Relaxed structures: CoO

In CoO, every Co atom was replaced by Mn, Ni or Zn. Each began in the structure of CoO, and the atoms and the lattice relaxed within its symmetry.

CoO (I-4m2), spin-polarized, relaxed in PBE (VASP):
{"group": "I-4m2", "cell": {"a": 3.205, "c": 4.404}, "sites": [["Co", "2c", 0, 0.5, 0.25], ["O", "2b", 0, 0, 0.5]]}

MnO (I-4m2), spin-polarized, relaxed in PBE (VASP):
{"group": "I-4m2", "cell": {"a": 3.386, "c": 4.44}, "sites": [["Mn", "2c", 0, 0.5, 0.25], ["O", "2b", 0, 0, 0.5]]}

NiO (I-4m2), spin-polarized, not the ground state, unstable to distortion according to a learned potential, relaxed in PBE (VASP):
{"group": "I-4m2", "cell": {"a": 3.332, "c": 3.973}, "sites": [["Ni", "2c", 0, 0.5, 0.25], ["O", "2b", 0, 0, 0.5]]}

MnO (I-4m2), held on the lattice of CoO, spin-polarized, relaxed in PBE (VASP):
{"group": "I-4m2", "cell": {"a": 3.203, "c": 4.411}, "sites": [["Mn", "2c", 0, 0.5, 0.25], ["O", "2b", 0, 0, 0.5]]}
